Computed properties of TaNb2WO8 (Cmm2)

The starting structure is that of NbO2 (P4_2/mnm), with 1/4 of the Nb replaced by W and 1/4 of the Nb replaced by Ta in one ordered arrangement.

The DFT code relaxed the cell in PBEsol, with the DFT code's soft PAW datasets, plane waves to 420 eV, Gaussian smearing of 0.1 eV. A copy was also relaxed with the machine-learned potential MACE-MPA-0 and r2SCAN.

Computing times, on virtual CPUs of a shared Intel Xeon (Granite Rapids) server
Method | k-points | One run
PBEsol | 7×7×6 | 93 s on 2 CPUs
r2SCAN | 7×7×6 | 42 s on 2 CPUs
MACE-MPA-0 | n/a | under 1 s on 1 CPU
One run is the wall time to compute the 12-atom cell from scratch, at fixed geometry with those k-points, plus any analysis of its bands, orbitals and charges, which differs between methods.

The density of states is a broadened average over interpolated bands, and can be 20% or more from the value at the Fermi level itself.

Formation energy (eV/atom): PBEsol gives −2.448, r2SCAN gives −2.584
Bulk modulus (GPa): PBEsol gives 266, MACE-MPA-0 gives 171, r2SCAN gives 246
Density of states within 0.4 eV of E_F (states/eV per atom): PBEsol gives 0.41, r2SCAN gives 0.38
Shear modulus (GPa): PBEsol gives 104, MACE-MPA-0 gives 53, r2SCAN gives 88

At 0 K, PBEsol finds no imaginary vibration at the zone centre, though MACE-MPA-0 finds it unstable, with imaginary vibration in a supercell of 48 atoms (down to 54i cm⁻¹).

The crystal is orthorhombic, Cmm2 (No. 35), with a = 6.945 Å, b = 6.976 Å, c = 5.705 Å. Its sites are O 4d (0.283, 0, 0.002), 4e (0, 0.219, 0.237), 4d (0.290, 0, 0.500), 4e (0, 0.204, 0.756); Nb 2b (0, 1/2, 0.757), 2a (0, 0, 0.482); Ta 2b (0, 1/2, 0.255); W 2a (0, 0, 0.017).